Ti8Al2CN3O2 (Cm)

Ti8Al2CN3O2 was derived from Ti4GaC2S (P-6m2) by replacing S by O, then replacing Ga by Al, then replacing 75% of the C by N in an ordered pattern.

r2SCAN: meta-GGA DFT (our DFT code), gave the structure
HSE06: hybrid DFT (our DFT code), at the r2SCAN geometry
MACE-MPA-0: machine-learned potential, relaxed for itself

Computing times, on virtual CPUs of a shared AMD EPYC server
Method | k-points | One run
r2SCAN (our DFT code) | 10×10×10 | 6.8 min on 8 CPUs
r2SCAN (VASP) | 10×10×10 | not given
r2SCAN+rVV10 (our DFT code) | 10×10×10 | 3.7 min on 2 CPUs
HSE06 (our DFT code) | 10×10×10 | 4 min on 16 CPUs
HSEsol (our DFT code) | 10×10×10 | 4.7 min on 16 CPUs
MACE-MPA-0 | n/a | under 1 s on 1 CPU
One run is the wall time to compute the 16-atom cell from scratch, at fixed geometry with those k-points, plus any analysis of its bands, orbitals and charges, which differs between methods.

The formation energy's elemental references include diamond-cubic C. HSE06 tends to make a metal's bands too wide and its moments too large, so a GGA is often nearer to measurement. The density of states is a broadened average over interpolated bands, and can be 20% or more from the value at the Fermi level itself.

The crystal is monoclinic (Cm). Its primitive cell in fractional coordinates:
a, b, c = 2.99, 5.183, 12.247 Å; α, β, γ = 102.23°, 97.01°, 90°
N 0.1437 0.8107 0.2874
N 0.3569 0.0237 0.7138
N 0.8568 0.5233 0.7137
C 0.6426 0.3089 0.2852
O 0.7512 0.0837 0.5024
O 0.2506 0.5846 0.5012
Ti 0.1916 0.1946 0.3833
Ti 0.6914 0.6879 0.3827
Ti 0.3092 0.3089 0.6184
Ti 0.809 0.8092 0.6181
Ti 0.5951 0.9259 0.1901
Ti 0.0943 0.4306 0.1886
Ti 0.9045 0.2378 0.809
Ti 0.4043 0.7375 0.8086
Al 0.9996 0.9989 0.9992
Al 0.4992 0.5005 0.9985

Property | Method and value
Formation energy (eV/atom) | r2SCAN gives −1.728, MACE-MPA-0 gives −1.600
Volume per atom (Å³) | r2SCAN gives 11.50, MACE-MPA-0 gives 11.47
Bulk modulus (GPa) | MACE-MPA-0 gives 150
Density of states within 0.4 eV of E_F (states/eV per atom) | r2SCAN gives 0.39, HSE06 gives 0.31

It has no band gap in r2SCAN, and the states at the Fermi level are mainly Ti d. It has none in HSE06 or HSEsol either.

At 0 K, MACE-MPA-0 finds no imaginary vibration at the zone centre. Its r2SCAN energy of mixing from Ti4AlC2O and Ti4AlN2O in the P-6m2 structure is −13 meV/atom.